Relaxed structures: CaZn2TeO6

In CaZn2TeO6, one Zn atom in 8 (site 1 of 2) was replaced by Al or Cu. All runs used one cell of 40 atoms, in which the atoms and the lattice relaxed.

CaZn2TeO6 (R3), relaxed in r2SCAN:
{"group": "R3", "cell": {"a": 5.329, "c": 14.4}, "sites": [["Ca", "3a", 0, 0, 0.9997], ["O", "9b", 0.0105, 0.3154, 0.5581], ["O", "9b", 0.0227, 0.7303, 0.4037], ["Te", "3a", 0, 0, 0.4883], ["Zn", "3a", 0, 0, 0.2744], ["Zn", "3a", 0, 0, 0.7829]]}

CaZn2TeO6 (R3), relaxed in r2SCAN+rVV10:
{"group": "R3", "cell": {"a": 5.316, "c": 14.324}, "sites": [["Ca", "3a", 0, 0, 0.0001], ["O", "9b", 0.0279, 0.3502, 0.1085], ["O", "9b", 0.0639, 0.6898, 0.2635], ["Te", "3a", 0, 0, 0.5116], ["Zn", "3a", 0, 0, 0.2168], ["Zn", "3a", 0, 0, 0.7247]]}

Al substituting for Zn (site 1 of 2) in CaZn2TeO6 (R3), 1 in 8, relaxed in r2SCAN:
{"group": "R3", "cell": {"a": 10.603, "c": 14.559}, "sites": [["Al", "3a", 0, 0, 0.1918], ["Ca", "3a", 0, 0, 0.9808], ["Ca", "9b", 0.0039, 0.4976, 0.0007], ["O", "9b", 0.0023, 0.3276, 0.7776], ["O", "9b", 0.0026, 0.8421, 0.4449], ["O", "9b", 0.0065, 0.6383, 0.6005], ["O", "9b", 0.0073, 0.8278, 0.7817], ["O", "9b", 0.0143, 0.1475, 0.5989], ["O", "9b", 0.0201, 0.214, 0.9357], ["O", "9b", 0.1581, 0.1445, 0.1078], ["O", "9b", 0.1619, 0.0182, 0.252], ["Te", "3a", 0, 0, 0.5135], ["Te", "9b", 0.1648, 0.339, 0.8465], ["Zn", "3a", 0, 0, 0.7218], ["Zn", "9b", 0.0015, 0.507, 0.2145], ["Zn", "9b", 0.0079, 0.507, 0.7288]]}

Al substituting for Zn (site 1 of 2) in CaZn2TeO6 (R3), 1 in 8, relaxed in PBEsol:
{"group": "R3", "cell": {"a": 10.601, "c": 14.528}, "sites": [["Al", "3a", 0, 0, 0.1916], ["Ca", "3a", 0, 0, 0.9804], ["Ca", "9b", 0.0036, 0.4977, 0.0004], ["O", "9b", 0.0003, 0.3271, 0.7771], ["O", "9b", 0.0033, 0.8407, 0.4448], ["O", "9b", 0.0057, 0.8272, 0.7814], ["O", "9b", 0.0067, 0.6381, 0.6016], ["O", "9b", 0.0149, 0.1483, 0.6], ["O", "9b", 0.0187, 0.2127, 0.936], ["O", "9b", 0.1573, 0.1438, 0.1073], ["O", "9b", 0.1617, 0.0173, 0.2526], ["Te", "3a", 0, 0, 0.5135], ["Te", "9b", 0.1641, 0.3387, 0.8463], ["Zn", "3a", 0, 0, 0.7216], ["Zn", "9b", 0.0016, 0.5077, 0.214], ["Zn", "9b", 0.0083, 0.5075, 0.7284]]}

Al substituting for Zn (site 1 of 2) in CaZn2TeO6 (R3), 1 in 8, relaxed in r2SCAN+rVV10:
{"group": "R3", "cell": {"a": 10.578, "c": 14.468}, "sites": [["Al", "3a", 0, 0, 0.1918], ["Ca", "3a", 0, 0, 0.9798], ["Ca", "9b", 0.0037, 0.4974, 0.0005], ["O", "9b", 0.0013, 0.3272, 0.778], ["O", "9b", 0.0026, 0.8421, 0.4446], ["O", "9b", 0.0065, 0.8279, 0.7819], ["O", "9b", 0.0066, 0.6388, 0.6009], ["O", "9b", 0.0146, 0.1476, 0.5994], ["O", "9b", 0.0204, 0.2147, 0.9367], ["O", "9b", 0.1579, 0.1443, 0.1073], ["O", "9b", 0.1618, 0.0184, 0.2526], ["Te", "3a", 0, 0, 0.5131], ["Te", "9b", 0.165, 0.339, 0.8463], ["Zn", "3a", 0, 0, 0.7211], ["Zn", "9b", 0.0013, 0.5066, 0.2145], ["Zn", "9b", 0.0078, 0.5069, 0.7278]]}

Cu substituting for Zn (site 1 of 2) in CaZn2TeO6 (R3), 1 in 8, spin-polarized, relaxed in r2SCAN:
40
Lattice="-0.0498 6.1908 4.8145 -5.3032 -3.07 4.8372 5.2718 -3.1093 4.7771" pbc="T T T"
Ca -0.019 -0.005 0.024
O -1.029 -1.593 3.215
O 1.83 -0.088 3.232
O -0.884 1.7 3.292
Zn -0.033 0.002 3.974
O 3.188 -3.301 5.741
O -1.987 -3.267 5.844
O 0.761 -1.227 5.826
O -1.542 -0.072 5.805
O 0.628 1.386 5.839
O -1.861 3.452 5.783
O 1.161 4.514 5.783
O -4.493 -1.331 5.924
O 3.699 -0.13 5.879
Zn 2.572 -1.58 6.471
Zn -2.646 -1.54 6.531
Zn -0.042 3.116 6.489
Te -0.062 0.044 7.039
O 4.522 1.513 7.942
O 1.848 -3.174 8.015
O -0.943 -1.367 8.03
O -0.866 1.501 8.035
O -3.601 3.202 8.017
O 1.713 3.232 8.033
O -3.683 -0.018 8.082
O 1.57 -0.015 8.069
O -1.078 -4.58 8.207
Zn 2.631 1.561 8.653
Zn -0.016 -3.006 8.768
Zn -2.719 1.568 8.826
Ca 2.589 -1.516 9.594
Ca -0.047 3.083 9.615
Ca -2.655 -1.498 9.661
O 0.582 -1.869 10.517
O 0.976 1.39 10.698
O -1.78 0.313 10.754
Cu -0.009 -0.055 11.5
Te -0.046 -3.129 11.831
Te 2.542 1.546 11.807
Te -2.681 1.588 11.905

Cu substituting for Zn (site 1 of 2) in CaZn2TeO6 (R3), 1 in 8, spin-polarized, relaxed in PBEsol:
40
Lattice="-0.0527 6.1917 4.8085 -5.2984 -3.072 4.8365 5.2609 -3.1112 4.7698" pbc="T T T"
Ca -0.023 -0.006 0.026
O -1.012 -1.6 3.212
O 1.825 -0.07 3.227
O -0.899 1.685 3.292
Zn -0.034 0 3.98
O 3.17 -3.302 5.709
O -1.98 -3.263 5.83
O 0.757 -1.229 5.81
O -1.552 -0.073 5.788
O 0.628 1.393 5.825
O -1.851 3.447 5.766
O 1.161 4.512 5.756
O -4.487 -1.343 5.91
O 3.668 -0.134 5.875
Zn 2.56 -1.591 6.487
Zn -2.646 -1.542 6.541
Zn -0.038 3.12 6.494
Te -0.069 0.047 7.033
O 4.514 1.524 7.937
O 1.848 -3.152 8.001
O -0.961 -1.374 8.024
O -0.874 1.516 8.032
O -3.616 3.192 8.01
O 1.687 3.228 8.022
O -3.668 -0.031 8.076
O 1.571 -0.02 8.071
O -1.072 -4.579 8.221
Zn 2.624 1.565 8.629
Zn -0.014 -3.004 8.756
Zn -2.725 1.566 8.823
Ca 2.577 -1.513 9.593
Ca -0.048 3.081 9.61
Ca -2.652 -1.501 9.661
O 0.565 -1.873 10.489
O -1.772 0.3 10.749
O 0.952 1.38 10.685
Cu -0.011 -0.063 11.508
Te -0.056 -3.139 11.817
Te 2.534 1.543 11.788
Te -2.678 1.59 11.897

Cu substituting for Zn (site 1 of 2) in CaZn2TeO6 (R3), 1 in 8, spin-polarized, relaxed in r2SCAN+rVV10:
40
Lattice="-0.0497 6.1764 4.7902 -5.2892 -3.06 4.8091 5.2582 -3.0995 4.7496" pbc="T T T"
Ca -0.019 -0.007 0.028
O -1.02 -1.589 3.198
O 1.825 -0.081 3.212
O -0.89 1.694 3.269
Zn -0.032 0.005 3.963
O 3.179 -3.287 5.704
O -1.855 3.449 5.743
O 1.154 4.501 5.748
O -1.985 -3.255 5.802
O 0.764 -1.223 5.788
O -1.537 -0.076 5.766
O 3.694 -0.125 5.832
O 0.622 1.381 5.794
O -4.482 -1.315 5.876
Zn 2.571 -1.569 6.443
Zn -2.643 -1.535 6.497
Zn -0.043 3.106 6.459
Te -0.06 0.043 7.002
O 4.506 1.515 7.902
O 1.843 -3.16 7.975
O -0.941 -1.365 7.989
O -3.67 -0.018 8.039
O 1.572 -0.016 8.023
O -0.861 1.505 7.987
O -3.591 3.195 7.978
O 1.704 3.221 7.989
O -1.072 -4.573 8.158
Zn 2.622 1.558 8.632
Zn -0.018 -3.002 8.73
Zn -2.707 1.566 8.79
Ca 2.584 -1.51 9.547
Ca -2.65 -1.489 9.609
Ca -0.047 3.082 9.565
O 0.584 -1.847 10.461
O 0.976 1.39 10.63
O -1.776 0.321 10.679
Cu -0.01 -0.049 11.432
Te 2.536 1.547 11.747
Te -0.045 -3.111 11.766
Te -2.677 1.586 11.84
